Relaxed structures: Ta2Nb4AsP5

In Ta2Nb4AsP5, a fraction x of the Nb atoms was replaced by V. Every composition used one cell of 12 atoms with 4 of these sites, and the atoms and the lattice relaxed.

Ta2Nb4AsP5 (Cm), relaxed in r2SCAN:
{"group": "Cm", "cell": {"a": 11.969, "b": 3.345, "c": 10.087, "beta": 106.31}, "sites": [["As", "2a", 0.1696, 0.5, 0.7231], ["Nb", "2a", 0.2523, 0, 0.925], ["Nb", "2a", 0.253, 0, 0.5772], ["Nb", "2a", 0.4981, 0, 0.8353], ["Nb", "2a", 0.4985, 0, 0.4963], ["P", "2a", 0.1655, 0.5, 0.0572], ["P", "2a", 0.1664, 0.5, 0.3867], ["P", "2a", 0.4154, 0.5, 0.3039], ["P", "2a", 0.4177, 0.5, 0.975], ["P", "2a", 0.4186, 0.5, 0.6384], ["Ta", "2a", 0.2492, 0, 0.2492], ["Ta", "2a", 0.4999, 0, 0.1673]]}

Ta2Nb4AsP5 (Cm), relaxed in PBEsol:
{"group": "Cm", "cell": {"a": 11.824, "b": 3.326, "c": 10.037, "beta": 106.43}, "sites": [["As", "2a", 0.17, 0.5, 0.7232], ["Nb", "2a", 0.2519, 0, 0.9248], ["Nb", "2a", 0.2529, 0, 0.5772], ["Nb", "2a", 0.4977, 0, 0.835], ["Nb", "2a", 0.4984, 0, 0.4963], ["P", "2a", 0.1656, 0.5, 0.0569], ["P", "2a", 0.1667, 0.5, 0.3872], ["P", "2a", 0.4158, 0.5, 0.3044], ["P", "2a", 0.4178, 0.5, 0.9747], ["P", "2a", 0.4191, 0.5, 0.6386], ["Ta", "2a", 0.2489, 0, 0.2491], ["Ta", "2a", 0.4995, 0, 0.1673]]}

Ta2Nb3VAsP5 (Cm), relaxed in PBEsol:
{"group": "Cm", "cell": {"a": 11.716, "b": 3.308, "c": 9.923, "beta": 106.33}, "sites": [["As", "2a", 0.1657, 0.5, 0.7259], ["Nb", "2a", 0.2532, 0, 0.581], ["Nb", "2a", 0.2553, 0, 0.9237], ["Nb", "2a", 0.4966, 0, 0.4984], ["P", "2a", 0.1636, 0.5, 0.0507], ["P", "2a", 0.166, 0.5, 0.3884], ["P", "2a", 0.4147, 0.5, 0.3036], ["P", "2a", 0.4215, 0.5, 0.6497], ["P", "2a", 0.4229, 0.5, 0.9665], ["Ta", "2a", 0.247, 0, 0.2468], ["Ta", "2a", 0.4992, 0, 0.1645], ["V", "2a", 0.4986, 0, 0.8357]]}

Ta2Nb2V2AsP5 (Cm), relaxed in PBEsol:
{"group": "Cm", "cell": {"a": 11.567, "b": 3.272, "c": 9.87, "beta": 106.45}, "sites": [["As", "2a", 0.1713, 0.5, 0.7266], ["Nb", "2a", 0.2557, 0, 0.5782], ["Nb", "2a", 0.4954, 0, 0.8335], ["P", "2a", 0.1639, 0.5, 0.3895], ["P", "2a", 0.1675, 0.5, 0.0524], ["P", "2a", 0.4068, 0.5, 0.971], ["P", "2a", 0.4208, 0.5, 0.3155], ["P", "2a", 0.4255, 0.5, 0.6309], ["Ta", "2a", 0.2501, 0, 0.2499], ["Ta", "2a", 0.4975, 0, 0.1658], ["V", "2a", 0.0015, 0.5, 0.4984], ["V", "2a", 0.2482, 0, 0.9231]]}

Ta2NbV3AsP5 (Cm), relaxed in PBEsol:
{"group": "Cm", "cell": {"a": 11.445, "b": 3.239, "c": 9.785, "beta": 106.56}, "sites": [["As", "2a", 0.174, 0.5, 0.7199], ["Nb", "2a", 0.495, 0, 0.8292], ["P", "2a", 0.1672, 0.5, 0.3989], ["P", "2a", 0.1686, 0.5, 0.0515], ["P", "2a", 0.4086, 0.5, 0.9709], ["P", "2a", 0.4154, 0.5, 0.6271], ["P", "2a", 0.422, 0.5, 0.3174], ["Ta", "2a", 0.2502, 0, 0.2531], ["Ta", "2a", 0.4999, 0, 0.1685], ["V", "2a", 0.249, 0, 0.9207], ["V", "2a", 0.2547, 0, 0.5776], ["V", "2a", 0.4997, 0, 0.4999]]}

Ta2V4AsP5 (Cm), relaxed in PBEsol:
{"group": "Cm", "cell": {"a": 11.336, "b": 3.221, "c": 9.638, "beta": 106.46}, "sites": [["As", "2a", 0.1695, 0.5, 0.7227], ["P", "2a", 0.1666, 0.5, 0.0444], ["P", "2a", 0.1667, 0.5, 0.4005], ["P", "2a", 0.4139, 0.5, 0.962], ["P", "2a", 0.4177, 0.5, 0.639], ["P", "2a", 0.421, 0.5, 0.3172], ["Ta", "2a", 0.2486, 0, 0.2505], ["Ta", "2a", 0.4993, 0, 0.1651], ["V", "2a", 0.2527, 0, 0.9188], ["V", "2a", 0.2552, 0, 0.5824], ["V", "2a", 0.4953, 0, 0.8294], ["V", "2a", 0.4977, 0, 0.5027]]}
